Relaxed structures: La6PbSn

The amount of Ca in La6PbSn was varied, by putting it in place of one La atom (next to 8 La, 2 Pb and 2 Sn) in cells of 32, 16 and 8 atoms. In each cell the atoms and the lattice relaxed.

Ca substituting for La (next to 8 La, 2 Pb and 2 Sn) in La6PbSn (P4/mmm), 4.17% Ca, relaxed in PBE (Quantum ESPRESSO):
32
Lattice="0 10.1544 0 -10.1612 0 0 5.0806 5.0772 10.1238" pbc="T T T"
La -2.54 2.535 0.005
La -2.54 7.619 0.005
Pb -10.137 10.154 0.016
Pb -5.105 10.154 0.016
La -5.083 2.561 2.564
La 0.002 2.561 2.564
La -7.621 5.077 2.569
La -2.54 5.077 2.569
La -5.083 7.593 2.564
La 0.002 7.593 2.564
Ca -7.621 10.154 2.567
La -2.54 10.154 2.568
La 2.54 2.573 5.061
Sn -5.078 5.077 5.063
Sn -0.003 5.077 5.063
La -2.54 7.623 5.056
La 2.54 7.581 5.061
Sn -5.098 10.154 5.05
Sn 0.017 10.154 5.05
La -2.54 12.686 5.056
La -2.54 10.154 7.53
La -2.54 5.077 7.551
La 2.54 5.077 7.586
La -5.083 7.617 7.558
La 0.002 7.617 7.558
La 2.54 10.154 7.563
La -5.083 12.692 7.558
La 0.002 12.692 7.558
La -2.54 7.642 10.122
Pb 0.004 10.154 10.122
Pb 5.077 10.154 10.122
La -2.54 12.667 10.122

Ca substituting for La (next to 8 La, 2 Pb and 2 Sn) in La6PbSn (P4/mmm), 8.33% Ca, relaxed in PBE (Quantum ESPRESSO):
16
Lattice="-5.0682 5.0776 0 -5.0682 -5.0776 0 5.0682 0 10.1477" pbc="T T T"
Pb -10.106 0 0.017
Pb -5.099 0 0.017
La -5.068 -2.539 2.578
Ca -7.602 0 2.563
La -2.534 0 2.565
La -5.068 2.539 2.578
La -2.534 -2.484 5.08
Sn -5.087 0 5.063
Sn 0.019 0 5.063
La -2.534 2.484 5.08
La 0 -2.539 7.565
La -2.534 0 7.587
La 2.534 0 7.585
La 0 2.539 7.565
La 2.534 -2.483 10.137
La 2.534 2.483 10.137

Ca substituting for La (next to 8 La, 2 Pb and 2 Sn) in La6PbSn (P4/mmm), 16.7% Ca, relaxed in PBE (Quantum ESPRESSO):
8
Lattice="5.0691 0 0 0 5.064 0 0 0 10.1843" pbc="T T T"
Pb 0 0 0.041
Ca 2.535 0 2.568
La 0 2.532 2.589
Sn 0 0 5.065
La 2.535 2.532 5.109
La 2.535 0 7.624
La 0 2.532 7.585
La 2.535 2.532 10.156
